Relaxed structures from a DFT study of interstitial Ar in ZrSiO4 (I41/amd)

They can include metastable forms and reference structures, such as a clean host or a free molecule. Learned potentials proposed many of the starting structures, and made any amorphous part.

A periodic cell (ArO64Si16Zr16), relaxed in r2SCAN:
97
Lattice="6.6226 -6.6226 5.988 6.6226 6.6226 5.988 -6.6226 -6.6226 5.988" pbc="T T T"
Ar 1.639 -0.04 1.535
O 1.205 -2.08 2.73
O -1.216 -1.686 2.66
Zr 3.35 1.679 3.728
Si -0.005 -1.76 3.75
O 3.23 -0.453 4.088
O 3.365 -2.876 4.159
O 0.036 -0.467 4.745
O -0.089 -2.907 4.884
Zr 0.015 -4.984 5.232
Si 3.292 -1.64 5.214
O 4.469 -4.895 5.582
O -2.039 -4.846 5.572
O 2.082 1.64 5.634
O 2.07 -4.971 5.656
O -4.461 -4.921 5.702
O 4.506 1.609 5.655
O 2.075 -1.678 6.288
O 4.518 -1.597 6.28
Si 3.302 -4.97 6.715
Si -3.157 -4.871 6.723
Zr -0.013 -1.664 6.741
Zr 6.619 -1.631 6.715
Si 3.284 1.635 6.729
Zr 6.549 4.851 6.726
O 6.074 -6.021 7.145
O 6.602 -3.674 7.145
O 6.641 0.421 7.146
O 6.53 2.818 7.119
O 0.006 -6.191 7.172
O -0.021 -3.748 7.187
O 3.287 -6.192 7.787
O -2.774 -6.034 7.809
O -3.314 -3.684 7.813
O 3.315 -3.749 7.775
O 3.273 0.423 7.813
O 3.288 2.861 7.796
Zr -3.25 -8.398 8.231
Zr 3.303 -8.286 8.234
Si -0.01 -4.971 8.244
Si 6.445 -4.856 8.238
Zr 3.306 -1.667 8.218
Si 6.605 1.628 8.226
O 5.396 -1.642 8.646
O -1.206 -8.322 8.65
O 1.224 -8.279 8.65
O 1.218 -1.671 8.671
O -1.223 -1.601 8.682
O 7.836 -1.639 8.665
O 1.222 -4.975 9.303
O 7.745 -4.887 9.269
O 5.385 1.616 9.277
O 7.829 1.65 9.29
O -1.178 -4.894 9.377
O 5.326 -4.844 9.386
Si 0.012 -8.289 9.722
Zr 3.277 -4.984 9.73
Si 6.61 -1.656 9.728
Si 0.003 -1.64 9.747
Zr 3.299 1.645 9.738
Zr 9.923 1.645 9.728
O 3.301 -9.491 10.137
O 3.317 -7.064 10.144
O 3.369 -2.906 10.081
O 9.916 -2.877 10.155
O 3.27 -0.467 10.207
O 9.926 -0.436 10.174
O 0.003 -9.501 10.791
O -0.009 -7.057 10.774
O -0.061 -2.877 10.802
O 6.614 -2.865 10.814
O 6.599 -0.44 10.805
O 0.061 -0.452 10.873
Zr -0.055 -11.567 11.235
Si 3.307 -8.28 11.222
Zr -0.006 -4.975 11.218
Zr 6.614 -4.977 11.211
Si 3.302 -1.753 11.21
Si 9.908 -1.666 11.227
O 2.086 -4.971 11.659
O 4.53 -5.01 11.671
O 2.09 -2.045 12.236
O 2.08 -8.265 12.284
O 4.52 -8.264 12.304
O 4.516 -1.694 12.296
O 8.696 -1.658 12.299
O 11.126 -1.7 12.297
Si 3.312 -4.999 12.724
Zr 6.616 -1.663 12.715
O 6.643 -6.2 13.134
O 6.631 -3.761 13.153
O 3.274 -6.206 13.802
O 3.384 -3.807 13.826
Zr 3.299 -8.256 14.23
Si 6.632 -4.988 14.219
O 5.411 -5.015 15.293
O 7.835 -4.983 15.314

A periodic cell (ArO64Si16Zr16, charge -2), relaxed in r2SCAN:
97
Lattice="6.6226 -6.6226 5.988 6.6226 6.6226 5.988 -6.6226 -6.6226 5.988" pbc="T T T"
O -1.226 -1.65 2.639
O 1.213 -1.754 2.733
Zr 3.313 1.671 3.714
Si -0.049 -1.668 3.752
O 3.259 -0.501 4.101
O -0.259 -2.856 4.841
O 0.014 -0.434 4.808
Ar 2.253 -3.043 5.12
Zr 0.007 -5.004 5.245
O 4.611 1.98 5.633
O -4.542 -4.999 5.684
O -2.088 -5.005 5.688
O 4.517 -4.989 5.665
Si 3.36 -0.576 5.723
O 2.033 1.856 5.689
O 2.06 -5.405 5.752
O 4.475 -1.61 6.389
O 2.047 -1.181 6.574
Si 3.303 -5.111 6.741
Si -3.317 -5.015 6.748
Zr 6.564 -1.675 6.732
Si 3.374 1.483 6.667
Zr -0.03 -1.612 6.779
Zr 6.651 4.937 6.768
O -0.04 -6.164 7.123
O 6.61 -3.76 7.148
O 0.069 -3.733 7.147
O 6.626 -6.201 7.177
O 6.581 0.42 7.183
O 6.68 2.851 7.179
O -3.303 -6.206 7.83
O -3.321 -3.763 7.792
O 3.233 -3.828 7.773
O 3.345 2.784 7.79
O 3.419 -6.277 7.859
O 3.414 0.457 8.05
Zr 3.321 -8.407 8.216
Si 0.002 -4.965 8.208
Si 6.622 -4.973 8.23
Zr -3.211 -8.404 8.289
Zr 3.278 -1.688 8.327
Si 6.643 1.641 8.254
O -1.106 -8.012 8.567
O 1.263 -8.295 8.693
O -1.221 -1.677 8.673
O 1.197 -1.687 8.723
O 5.382 -1.733 8.685
O 7.81 -1.655 8.654
O 1.212 -5.027 9.275
O 7.846 -4.957 9.292
O -1.224 -4.932 9.267
O 5.41 -4.95 9.302
O 7.857 1.621 9.335
O 5.442 1.662 9.344
O -2.524 -9.703 9.595
Zr 10.024 1.682 9.609
Si -0.006 -8.259 9.723
Zr 3.31 -5.05 9.703
Si 6.604 -1.681 9.739
Si -0.02 -1.667 9.771
Zr 3.335 1.626 9.756
O 9.893 -2.875 10.104
O 9.982 -0.483 10.118
O 3.325 -9.536 10.174
O 3.34 -7.114 10.157
O 3.268 -2.951 10.19
O 3.324 -0.504 10.236
O -0.008 -9.508 10.77
O -0.069 -7.069 10.834
O 0.034 -2.889 10.822
O 6.622 -2.883 10.818
O 0.004 -0.462 10.849
O 6.569 -0.461 10.802
Zr -0.011 -11.61 11.221
Si 3.297 -8.311 11.239
Zr -0.026 -4.955 11.211
Zr 6.641 -4.952 11.237
Si 9.943 -1.679 11.21
Si 3.298 -1.736 11.28
O 2.063 -5.15 11.567
O 4.517 -5.008 11.626
O 2.056 -8.305 12.288
O 4.495 -8.269 12.339
O 4.54 -1.769 12.318
O 2.074 -1.674 12.325
O 8.727 -1.693 12.295
O 11.17 -1.698 12.272
Si 3.26 -5.056 12.646
Zr 6.639 -1.638 12.738
O 6.614 -6.157 13.124
O 6.547 -3.719 13.223
O 3.061 -3.819 13.623
O 3.33 -6.23 13.766
Zr 3.285 -8.291 14.23
Si 6.648 -4.981 14.232
O 5.468 -5.219 15.302
O 7.862 -4.957 15.304

A periodic cell (ArO64Si16Zr16, charge +1, atomic moments summing to 1 μB), relaxed in r2SCAN:
97
Lattice="6.6226 -6.6226 5.988 6.6226 6.6226 5.988 -6.6226 -6.6226 5.988" pbc="T T T"
O -1.215 -1.668 2.652
O 1.226 -1.67 2.674
Si -0.003 -1.667 3.732
Zr 3.324 1.625 3.745
O 3.289 -2.888 4.156
O 3.336 -0.456 4.153
O -0.023 -2.883 4.816
O -0.003 -0.46 4.821
Zr -0.013 -4.987 5.244
Si 3.321 -1.666 5.222
O 4.53 -5.061 5.568
O 2.123 1.629 5.631
O -4.52 -5 5.674
O -2.082 -4.985 5.678
O 2.093 -4.946 5.662
O 4.55 1.644 5.66
O 2.102 -1.672 6.289
O 4.542 -1.686 6.285
Si -3.303 -5.005 6.741
Si 3.346 -5.003 6.704
Zr 0.053 -1.698 6.692
Zr 6.61 -1.686 6.715
Si 3.326 1.634 6.726
Zr 6.641 4.925 6.747
O 0.001 -6.197 7.147
O 6.62 -6.212 7.141
O 0.044 -3.776 7.128
O 6.6 -3.789 7.147
O 6.634 0.4 7.172
O 6.602 2.841 7.178
O -3.287 -6.216 7.81
O 3.332 -6.216 7.783
O -3.334 -3.782 7.807
O 3.376 -3.776 7.769
O 3.327 0.409 7.793
O 3.315 2.847 7.811
Zr -3.3 -8.297 8.213
Zr 3.32 -8.303 8.236
Si 0.015 -4.984 8.223
Si 6.62 -5.006 8.23
Zr 3.345 -1.678 8.211
Si 6.594 1.626 8.232
O 1.265 -1.674 8.623
O 5.39 -1.654 8.639
O 7.784 -1.741 8.613
O -1.203 -8.308 8.652
O 1.241 -8.298 8.678
O -1.105 -2.181 8.727
O -1.202 -4.984 9.298
O 1.242 -4.996 9.272
O 5.409 -5.004 9.31
O 7.848 -5.001 9.29
O 5.389 1.605 9.31
O 7.785 1.692 9.339
Si 0.014 -8.31 9.727
Zr 3.322 -4.991 9.719
Si 6.593 -1.675 9.72
Zr 3.344 1.631 9.738
Zr 9.79 1.696 9.723
Si 0.163 -1.84 9.783
O 3.317 -2.895 10.138
O 9.885 -2.898 10.144
O 3.377 -9.519 10.183
O 3.333 -7.077 10.167
O 3.328 -0.458 10.156
O 9.648 -0.475 10.17
O 0.04 -9.519 10.821
O 0 -7.096 10.803
O 6.6 -2.892 10.772
O 0.115 -0.557 10.811
O 6.634 -0.448 10.779
O 0.173 -2.988 10.885
Si 3.346 -8.291 11.247
Zr 0.009 -5.038 11.232
Zr 6.638 -4.974 11.207
Si 3.326 -1.682 11.223
Si 9.873 -1.683 11.229
Zr 0.053 -11.594 11.256
O 2.087 -4.965 11.59
O 4.537 -5.005 11.712
O 11.158 -1.667 12.23
O 2.091 -8.349 12.287
O 2.121 -1.675 12.316
O 4.55 -1.691 12.29
O 8.71 -1.705 12.348
O 4.53 -8.233 12.383
Si 3.25 -4.987 12.71
Zr 6.629 -1.635 12.705
O 6.749 -6.113 13.125
O 6.796 -3.683 13.055
O 3.018 -6.194 13.769
O 3.262 -3.772 13.793
Zr 3.164 -8.367 14.212
Si 6.787 -4.832 14.156
Ar 5.127 -6.654 14.949
O 5.516 -4.503 15.212
O 7.888 -4.995 15.316

A periodic cell (ArO64Si16Zr16, charge +1, atomic moments summing to 1 μB), relaxed in r2SCAN:
97
Lattice="6.6226 -6.6226 5.988 6.6226 6.6226 5.988 -6.6226 -6.6226 5.988" pbc="T T T"
O -1.204 -1.636 2.703
O 1.238 -1.635 2.685
Si 0.025 -1.633 3.76
Zr 3.324 1.663 3.764
O 3.269 -2.861 4.226
O 3.31 -0.424 4.215
O 0.042 -2.849 4.845
O 0.027 -0.429 4.852
Zr 0.03 -4.957 5.275
Si 3.299 -1.637 5.294
O -4.506 -5.014 5.614
O 4.556 1.693 5.632
O 4.547 -4.977 5.702
O -2.073 -4.918 5.692
O 2.105 -4.947 5.709
O 2.106 1.638 5.762
O 4.557 -1.692 6.332
O 2.113 -1.589 6.431
Si -3.319 -4.967 6.742
Zr -0.043 -1.671 6.707
Zr 6.665 -1.656 6.742
Si 3.331 -4.974 6.769
Si 3.397 1.671 6.756
Zr 6.631 4.959 6.781
O 0.026 -6.165 7.179
O 6.653 -6.18 7.169
O 6.667 -3.755 7.178
O -0.036 -3.744 7.151
O 6.633 0.433 7.204
O 6.662 2.874 7.214
O -3.312 -6.182 7.819
O 3.305 -6.18 7.843
O 3.371 -3.751 7.836
O -3.341 -3.739 7.808
O 3.648 0.471 7.819
O 3.373 2.892 7.832
Zr 3.32 -8.261 8.25
Zr -3.291 -8.27 8.265
Si 6.65 -4.973 8.258
Si 0.004 -4.949 8.251
Zr 3.507 -1.721 8.258
Si 6.665 1.658 8.268
O 5.495 -1.697 8.649
O -1.216 -8.261 8.711
O 1.227 -8.268 8.682
O -1.222 -1.631 8.652
O 7.886 -1.625 8.671
O 1.136 -2.235 8.79
Ar 1.511 -0.104 8.845
O -1.218 -4.964 9.305
O 5.423 -4.974 9.32
O 7.86 -4.97 9.341
O 1.224 -4.934 9.325
O 7.874 1.638 9.344
O 5.474 1.726 9.375
Si 0.013 -8.277 9.759
Zr 3.327 -4.963 9.767
Si -0.133 -1.812 9.824
Si 6.687 -1.643 9.755
Zr 3.453 1.725 9.756
Zr 9.925 1.666 9.767
O 3.348 -9.477 10.174
O 3.312 -7.041 10.175
O 3.407 -2.86 10.175
O 9.957 -2.861 10.172
O 3.568 -0.433 10.204
O 9.946 -0.424 10.18
O -0.006 -9.487 10.849
O 0.026 -7.061 10.833
O 6.671 -2.859 10.806
O -0.035 -0.515 10.822
O 6.639 -0.414 10.811
O -0.179 -2.952 10.932
Si 3.321 -8.256 11.24
Zr 6.62 -4.937 11.243
Zr -0.015 -11.565 11.267
Zr 0.011 -5.006 11.267
Si 3.389 -1.647 11.264
Si 9.946 -1.644 11.253
O 4.515 -4.943 11.645
O 2.091 -4.939 11.677
O 2.106 -8.273 12.308
O 4.542 -8.268 12.304
O 2.109 -1.653 12.269
O 8.723 -1.651 12.319
O 11.151 -1.624 12.345
O 4.561 -1.656 12.376
Si 3.317 -4.95 12.745
Zr 6.639 -1.602 12.738
O 6.463 -6.066 13.137
O 6.499 -3.642 13.1
O 3.317 -6.178 13.807
O 3.327 -3.739 13.831
Zr 3.309 -8.262 14.231
Si 6.482 -4.8 14.193
O 5.372 -4.944 15.348
O 7.76 -4.555 15.252

A periodic cell (ArO64Si16Zr16), relaxed in r2SCAN:
97
Lattice="6.6226 -6.6226 5.988 6.6226 6.6226 5.988 -6.6226 -6.6226 5.988" pbc="T T T"
O -1.223 -1.604 2.614
O 1.235 -1.596 2.614
Si 0.007 -1.596 3.661
Zr 3.371 1.734 3.715
O 3.355 -2.805 4.144
O 3.257 -0.365 4.189
O 0.031 -2.804 4.726
O 0.011 -0.39 4.728
Zr -0.023 -4.84 5.17
Si 3.288 -1.603 5.242
O -2.137 -5.046 5.577
O 4.534 -4.907 5.634
O 2.096 -4.835 5.642
O 4.512 1.703 5.64
O -4.541 -4.897 5.668
O 2.047 1.765 5.669
O 2.062 -1.649 6.328
O 4.492 -1.599 6.334
Si -3.297 -4.915 6.71
Si 3.317 -4.899 6.713
Zr -0.041 -1.691 6.706
Zr 6.593 -1.609 6.736
Si 3.294 1.725 6.714
Zr 6.617 4.998 6.673
O -0.462 -3.716 6.878
O 6.633 -6.139 7.116
O 6.606 -3.693 7.125
O 0.176 -5.875 7.195
O 6.625 0.47 7.175
O 6.639 2.915 7.154
O -3.281 -6.111 7.813
O 3.308 -6.133 7.767
O -3.288 -3.68 7.764
O 3.346 -3.701 7.81
O 3.325 0.5 7.781
O 3.296 2.944 7.789
Zr -3.316 -8.197 8.224
Zr 3.316 -8.212 8.218
Si 6.634 -4.92 8.18
Zr 3.268 -1.6 8.235
Si 6.657 1.705 8.218
Si 0.102 -4.502 8.27
O 0.796 -2.903 8.547
O 7.804 -1.628 8.647
O 1.041 -0.721 8.642
O 1.21 -8.147 8.662
O -1.221 -7.996 8.652
O 5.36 -1.611 8.671
O -1.273 -1.548 8.67
O 5.413 -4.943 9.248
O 7.863 -4.914 9.244
O -1.173 -4.758 9.302
O 5.425 1.729 9.275
O 7.891 1.728 9.267
O 1.236 -5.099 9.376
Si 0.062 -1.778 9.642
Si -0.015 -8.175 9.734
Zr 3.278 -4.922 9.721
Si 6.597 -1.633 9.74
Zr 3.33 1.711 9.715
Zr 9.978 1.687 9.711
O 3.313 -9.444 10.145
O 3.324 -7.003 10.133
O 3.268 -2.798 10.138
O 9.893 -2.814 10.138
O 3.298 -0.391 10.119
O 9.845 -0.377 10.15
O -0.076 -9.469 10.716
O 6.608 -2.838 10.82
O 0.044 -0.507 10.817
O 6.629 -0.341 10.76
O -0.034 -7.026 10.867
O -0.028 -2.853 10.884
Zr 6.623 -4.985 11.073
Zr 0.01 -11.569 11.229
Si 3.293 -8.216 11.209
Zr 0.016 -4.938 11.233
Si 3.339 -1.583 11.222
Si 9.89 -1.598 11.215
O 4.546 -4.872 11.597
O 2.111 -4.893 11.682
O 2.064 -8.232 12.272
O 4.51 -8.174 12.272
O 2.141 -1.612 12.311
O 8.665 -1.585 12.297
O 11.108 -1.599 12.28
O 4.582 -1.525 12.274
Si 3.358 -4.905 12.711
Zr 6.646 -1.134 12.739
O 6.536 -6.061 12.964
Ar 6.352 -3.545 13.442
O 3.321 -6.129 13.776
O 3.451 -3.693 13.801
Zr 3.292 -8.217 14.203
Si 6.83 -5.899 14.541
O 5.498 -5.341 15.33
O 7.876 -4.916 15.297

A periodic cell (ArO168Si42Zr42), relaxed in r2SCAN:
253
Lattice="-13.2452 0 5.988 -6.6226 -13.2452 0 3.3113 3.3113 14.9701" pbc="T T T"
O -4.525 -8.265 0.314
Si -3.322 -5.007 0.739
O -6.171 -12.596 1.14
O -6.559 -10.241 1.139
O -3.31 -6.217 1.818
O -3.381 -3.806 1.835
Ar -1.579 -0.041 2.052
Si -6.434 -11.401 2.248
Zr -3.404 -1.772 2.25
Si -6.626 -4.942 2.251
O -5.394 -8.257 2.681
O -7.837 -8.245 2.683
O -5.443 -1.698 2.667
O -1.207 -2.255 2.766
O -7.694 -11.301 3.327
O -5.411 -4.968 3.327
O -7.848 -4.949 3.318
O -12.076 -11.507 3.373
Zr -9.995 -11.547 3.735
Zr -9.933 -4.965 3.743
Si -6.654 -1.661 3.75
Si -6.615 -8.257 3.754
Zr -3.316 -4.996 3.752
O -3.304 -0.452 4.126
O -9.946 -9.487 4.171
O -9.93 -7.053 4.167
O -3.311 -7.067 4.177
O -9.933 -2.876 4.166
O -3.42 -2.898 4.179
O -0.08 -0.481 4.716
O -13.256 -9.495 4.823
O -13.24 -7.068 4.809
O -6.626 -7.036 4.824
O -6.642 -2.874 4.825
O -6.621 -0.434 4.808
O -6.578 -9.452 4.86
Zr -13.253 -11.586 5.243
Zr -6.601 -11.573 5.215
Si -9.933 -8.267 5.244
Zr -13.237 -5 5.229
Zr -6.624 -4.966 5.248
Si -9.926 -1.659 5.238
Si -3.324 -1.656 5.226
O -8.71 -11.602 5.615
O -17.71 -11.498 5.599
O -15.309 -11.598 5.669
O -11.138 -11.591 5.652
O -11.144 -4.986 5.654
O -8.711 -4.961 5.668
O -4.533 -4.991 5.675
O -2.093 -4.964 5.666
O -15.332 -8.287 6.311
O -11.153 -8.275 6.313
O -8.712 -8.272 6.312
O -4.521 -8.273 6.329
O -11.147 -1.688 6.311
O -8.713 -1.654 6.315
O -2.091 -1.694 6.281
O -4.532 -1.628 6.312
Si -16.539 -11.585 6.728
Si -9.907 -11.596 6.717
Zr -13.247 -8.294 6.737
Zr -6.618 -8.278 6.743
Si -9.933 -4.969 6.737
Si -3.311 -4.974 6.742
Zr -13.201 -1.764 6.735
Zr -6.621 -1.659 6.739
O -13.169 -3.819 7.107
O -0.002 0.423 7.132
O -13.226 -10.38 7.164
O -6.624 -10.382 7.153
O -13.251 -6.22 7.163
O -6.627 -6.188 7.17
O -6.617 -3.748 7.169
O -6.604 0.426 7.163
O -16.538 -10.372 7.808
O -9.91 -10.376 7.789
O -9.933 -6.188 7.809
O -3.304 -6.189 7.82
O -3.318 -3.75 7.809
O -9.938 -3.748 7.81
O -9.915 0.435 7.796
O -3.284 0.429 7.788
Si -13.217 -11.601 8.232
Zr -16.554 -8.292 8.237
Zr -9.934 -8.282 8.229
Zr -3.318 -8.279 8.248
Si -13.246 -5 8.234
Si -6.624 -4.969 8.239
Zr -9.931 -1.651 8.235
Zr -3.309 -1.66 8.222
Si 0.008 1.637 8.217
O -12.052 -1.67 8.637
O -1.22 -1.661 8.645
O -14.464 -8.298 8.662
O -12.024 -8.295 8.659
O -7.847 -8.29 8.666
O -5.409 -8.29 8.666
O -7.842 -1.66 8.66
O -5.401 -1.661 8.658
O -14.432 -11.597 9.308
O -11.998 -11.602 9.3
O -14.466 -5.017 9.306
O -12.028 -4.982 9.305
O -7.845 -4.97 9.309
O -5.404 -4.974 9.31
O -1.208 1.641 9.296
O 1.225 1.639 9.297
O -18.542 -11.47 9.373
Si -13.242 -8.299 9.73
Si -6.628 -8.29 9.739
Zr -9.936 -4.973 9.73
Zr -3.312 -4.968 9.734
Si -13.25 -1.807 9.741
Si -6.62 -1.662 9.73
Si -0.002 -1.663 9.719
Zr -3.296 1.653 9.716
Zr -16.497 -11.59 9.753
O -9.945 -9.505 10.142
O -9.943 -7.065 10.147
O -3.309 -2.872 10.148
O -9.928 -0.44 10.147
O -3.31 -0.435 10.142
O -16.534 -9.502 10.169
O -3.33 -7.06 10.175
O -9.949 -2.875 10.157
O -13.242 -9.517 10.805
O -6.622 -9.51 10.812
O -13.242 -7.083 10.807
O -6.621 -7.069 10.809
O -6.623 -2.881 10.802
O -6.618 -0.441 10.801
O 0.001 -0.443 10.788
O -13.098 -2.925 10.899
Si -16.552 -8.284 11.239
Si -9.942 -8.286 11.215
Si -3.332 -8.281 11.248
Zr -13.24 -5.001 11.247
Zr -6.619 -4.974 11.227
Si -9.934 -1.653 11.228
Si -3.313 -1.651 11.219
Zr -6.602 1.646 11.233
Zr -0.001 1.646 11.225
O -4.529 -4.945 11.642
O -4.524 1.66 11.65
O -2.089 1.659 11.643
O -17.758 -11.614 11.675
O -15.317 -11.596 11.666
O -11.149 -4.987 11.65
O -8.711 -4.97 11.654
O -2.088 -4.955 11.651
O 2.083 1.66 11.674
O -15.332 -8.28 12.309
O -11.159 -8.285 12.295
O -8.719 -8.291 12.274
O -4.541 -8.292 12.335
O -8.71 -1.659 12.295
O -11.145 -1.617 12.307
O -4.532 -1.648 12.292
O -2.093 -1.647 12.29
Zr -13.252 -8.292 12.728
Zr -6.627 -8.287 12.735
Si -9.933 -4.967 12.723
Si -3.313 -4.95 12.716
Zr -13.24 -1.669 12.718
Zr -6.622 -1.661 12.722
Zr -0.002 -1.666 12.71
Si -9.918 1.651 12.74
Si -3.305 1.663 12.719
O -6.586 -6.184 13.146
O -6.623 -3.748 13.146
O -0.025 0.415 13.117
O -13.244 -10.377 13.156
O -6.638 -10.388 13.184
O -13.246 -6.199 13.154
O -13.252 -3.759 13.176
O -6.621 0.43 13.153
O -16.547 -10.37 13.808
O -9.924 -10.366 13.796
O -9.946 -6.182 13.797
O -3.325 -6.167 13.781
O -9.936 -3.744 13.791
O -3.313 -3.724 13.784
O -9.907 0.436 13.815
O -3.319 0.443 13.788
Zr -9.96 -8.27 14.204
Si -13.247 -4.982 14.233
Si -6.615 -4.966 14.22
Zr -9.932 -1.652 14.222
Zr -3.315 -1.635 14.214
Si -6.63 1.648 14.226
Si -0.011 1.604 14.22
Zr -3.272 -8.246 14.251
O -12.041 -8.279 14.646
O -7.883 -8.15 14.56
O -12.025 -1.659 14.64
O -7.842 -1.658 14.644
O -5.404 -1.653 14.644
O -1.224 -1.678 14.633
O -14.478 -8.285 14.653
O -5.44 -8.346 14.741
O -14.467 -4.986 15.302
O -12.024 -4.982 15.301
O -7.838 -4.972 15.289
O -5.4 -4.946 15.298
O 1.206 1.491 15.285
O -1.238 1.579 15.289
O -7.847 1.653 15.302
O -5.41 1.653 15.295
Si -13.259 -8.283 15.721
Si -6.759 -8.253 15.715
Zr -9.931 -4.967 15.718
Zr -3.306 -4.9 15.701
Si -6.624 -1.65 15.716
Zr -9.937 1.659 15.731
Zr -3.333 1.667 15.714
O -9.959 -9.492 16.146
O -9.934 -7.056 16.143
O -9.934 -2.874 16.138
O -3.308 -2.842 16.142
O -3.321 -0.418 16.142
O -16.578 -9.498 16.157
O -9.935 -0.431 16.152
O -13.258 -9.503 16.791
O -7.161 -9.43 16.757
O -13.257 -7.063 16.791
O -6.625 -7.044 16.802
O -13.248 -2.881 16.782
O -6.621 -2.868 16.79
O -6.633 -0.43 16.788
Si -9.945 -8.271 17.219
Zr -13.24 -4.972 17.216
Zr -6.61 -4.951 17.216
Si -9.934 -1.657 17.214
Zr -6.637 1.66 17.221
O -11.146 -4.968 17.634
O -8.707 -4.969 17.639
O -4.556 1.664 17.646
O -8.725 1.684 17.662
O -15.35 -8.291 18.299
O -11.17 -8.283 18.283
O -11.154 -1.66 18.287
O -8.714 -1.664 18.284
Zr -13.243 -8.269 18.709
Si -9.929 -4.976 18.708
Si -9.944 1.673 18.736
O -13.223 -6.174 19.12
O -13.234 -3.745 19.134
O -6.631 2.879 19.148
O -9.909 0.427 19.786
O -9.966 2.861 19.854
Si -13.237 -4.966 20.206
O -12.025 -1.663 20.641
